Relaxed structures: Fe3Pt

Films of Fe3Pt with (0001) faces were cut to different thicknesses. Each has the bulk's composition, and bare surfaces. The in-plane lattice was held at the bulk's, and all atoms relaxed.

The (0001) surface of Fe3Pt (P63/mmc), 6.4 Å film, spin-polarized, relaxed in PBEsol:
12
Lattice="5.181 0 0 -2.5905 4.4869 0 0 0 17.259" pbc="T T F"
Pt 0 0 6.527
Fe 2.591 0.003 6.483
Fe 1.298 2.242 6.483
Fe 3.884 2.242 6.483
Fe 1.36 0.785 8.63
Fe 3.821 0.785 8.63
Fe 2.591 2.916 8.63
Pt 0 2.991 8.63
Pt 0 0 10.732
Fe 2.591 0.003 10.776
Fe 1.298 2.242 10.776
Fe 3.884 2.242 10.776

The (0001) surface of Fe3Pt (P63/mmc), 6.4 Å film, spin-polarized, relaxed in r2SCAN:
12
Lattice="5.223 0 0 -2.6115 4.5232 0 0 0 17.259" pbc="T T F"
Fe -1.297 2.267 6.424
Fe 1.297 2.267 6.424
Fe 0 4.513 6.424
Pt 0 0 6.494
Fe 1.356 0.783 8.63
Fe 3.867 0.783 8.63
Pt 0 3.015 8.63
Fe 2.611 2.958 8.63
Pt 0 0 10.765
Fe -1.297 2.267 10.835
Fe 1.297 2.267 10.835
Fe 0 4.513 10.835

The (0001) surface of Fe3Pt (P63/mmc), 10.6 Å film, spin-polarized, relaxed in PBEsol:
20
Lattice="5.181 0 0 -2.5905 4.4869 0 0 0 21.518" pbc="T T F"
Pt 0 0 6.533
Fe 2.591 0.013 6.508
Fe 1.307 2.237 6.508
Fe 3.874 2.237 6.508
Pt 0 2.991 8.632
Fe 1.337 0.772 8.664
Fe 3.844 0.772 8.664
Fe 2.591 2.943 8.664
Pt 0 0 10.759
Fe 2.591 0 10.759
Fe -1.295 2.243 10.759
Fe 1.295 2.243 10.759
Fe 0 1.544 12.854
Pt 2.591 1.496 12.886
Fe -1.253 3.715 12.854
Fe 1.253 3.715 12.854
Pt 0 0 14.985
Fe -1.284 2.25 15.01
Fe 1.284 2.25 15.01
Fe 0 4.474 15.01

The (0001) surface of Fe3Pt (P63/mmc), 14.9 Å film, spin-polarized, relaxed in PBEsol:
28
Lattice="5.181 0 0 -2.5905 4.4869 0 0 0 25.777" pbc="T T F"
Pt 0 0 6.539
Fe 2.591 0.014 6.512
Fe 1.308 2.236 6.512
Fe 3.874 2.236 6.512
Pt 0 2.991 8.634
Fe 1.336 0.772 8.667
Fe 3.845 0.772 8.667
Fe 2.591 2.944 8.667
Pt 0 0 10.771
Fe -1.288 2.247 10.771
Fe 1.289 2.247 10.771
Fe 0 4.479 10.771
Fe 0 1.535 12.889
Pt 2.591 1.496 12.889
Fe -1.261 3.719 12.889
Fe 1.261 3.719 12.889
Pt 0 0 15.006
Fe -1.288 2.247 15.006
Fe 1.289 2.247 15.006
Fe 0 4.479 15.006
Fe 1.336 0.772 17.11
Fe 3.845 0.772 17.11
Fe 2.591 2.944 17.11
Pt 0 2.991 17.143
Pt 0 0 19.238
Fe 2.591 0.014 19.265
Fe 1.308 2.236 19.265
Fe 3.874 2.236 19.265

The (0001) surface of Fe3Pt (P63/mmc), 14.9 Å film, spin-polarized, relaxed in r2SCAN:
28
Lattice="5.223 0 0 -2.6115 4.5232 0 0 0 25.777" pbc="T T F"
Fe 2.611 0.005 6.238
Fe 1.31 2.259 6.238
Fe 3.913 2.259 6.238
Pt 0 0 6.294
Pt 0 3.015 8.426
Fe 1.318 0.761 8.47
Fe 3.905 0.761 8.47
Fe 2.611 3.001 8.47
Pt 0 0 10.68
Fe -1.299 2.266 10.676
Fe 1.299 2.266 10.676
Fe 0 4.515 10.676
Fe 0 1.52 12.889
Pt 2.611 1.508 12.889
Fe -1.295 3.763 12.889
Fe 1.295 3.763 12.889
Pt 0 0 15.097
Fe -1.299 2.266 15.101
Fe 1.299 2.266 15.101
Fe 0 4.515 15.101
Fe 1.318 0.761 17.307
Fe 3.905 0.761 17.307
Fe 2.611 3.001 17.307
Pt 0 3.015 17.351
Pt 0 0 19.483
Fe 2.611 0.005 19.539
Fe 1.31 2.259 19.539
Fe 3.913 2.259 19.539

The (0001) surface of Fe3Pt (P63/mmc), 19.2 Å film, spin-polarized, relaxed in PBEsol:
36
Lattice="5.181 0 0 -2.5905 4.4869 0 0 0 30.0361" pbc="T T F"
Pt 0 0 6.539
Fe 2.591 0.015 6.512
Fe 1.308 2.236 6.512
Fe 3.873 2.236 6.512
Pt 0 2.991 8.632
Fe 1.336 0.771 8.667
Fe 3.845 0.771 8.667
Fe 2.591 2.945 8.667
Pt 0 0 10.775
Fe -1.289 2.247 10.769
Fe 1.289 2.247 10.769
Fe 0 4.479 10.769
Fe 0 1.534 12.89
Pt 2.591 1.496 12.888
Fe -1.262 3.72 12.89
Fe 1.262 3.72 12.89
Pt 0 0 15.018
Fe 2.591 0 15.018
Fe -1.295 2.243 15.018
Fe 1.295 2.243 15.018
Fe 1.328 0.767 17.146
Fe 3.853 0.767 17.146
Pt 0 2.991 17.148
Fe 2.591 2.953 17.146
Pt 0 0 19.261
Fe 2.591 0.008 19.267
Fe 1.302 2.24 19.267
Fe 3.879 2.24 19.267
Fe 0 1.542 21.369
Pt 2.591 1.496 21.404
Fe -1.255 3.716 21.369
Fe 1.255 3.716 21.369
Pt 0 0 23.497
Fe -1.282 2.251 23.524
Fe 1.282 2.251 23.524
Fe 0 4.472 23.524

The (0001) surface of Fe3Pt (P63/mmc), 19.2 Å film, spin-polarized, relaxed in r2SCAN:
36
Lattice="5.223 0 0 -2.6115 4.5232 0 0 0 30.0361" pbc="T T F"
Fe 2.611 0.005 6.143
Fe 1.31 2.259 6.143
Fe 3.913 2.259 6.143
Pt 0 0 6.201
Pt 0 3.015 8.332
Fe 1.317 0.761 8.377
Fe 3.906 0.761 8.377
Fe 2.611 3.002 8.377
Pt 0 0 10.588
Fe -1.299 2.265 10.585
Fe 1.299 2.265 10.585
Fe 0 4.516 10.585
Fe 0 1.517 12.798
Pt 2.611 1.508 12.802
Fe -1.298 3.765 12.798
Fe 1.298 3.765 12.798
Pt 0 0 15.018
Fe 2.611 0 15.018
Fe -1.306 2.262 15.018
Fe 1.306 2.262 15.018
Fe 1.313 0.758 17.238
Fe 3.91 0.758 17.238
Pt 0 3.015 17.234
Fe 2.611 3.007 17.238
Pt 0 0 19.448
Fe 2.611 0.007 19.451
Fe 1.312 2.258 19.451
Fe 3.911 2.258 19.451
Fe 0 1.521 21.659
Pt 2.611 1.508 21.704
Fe -1.294 3.763 21.659
Fe 1.294 3.763 21.659
Pt 0 0 23.835
Fe -1.302 2.264 23.893
Fe 1.302 2.264 23.893
Fe 0 4.519 23.893
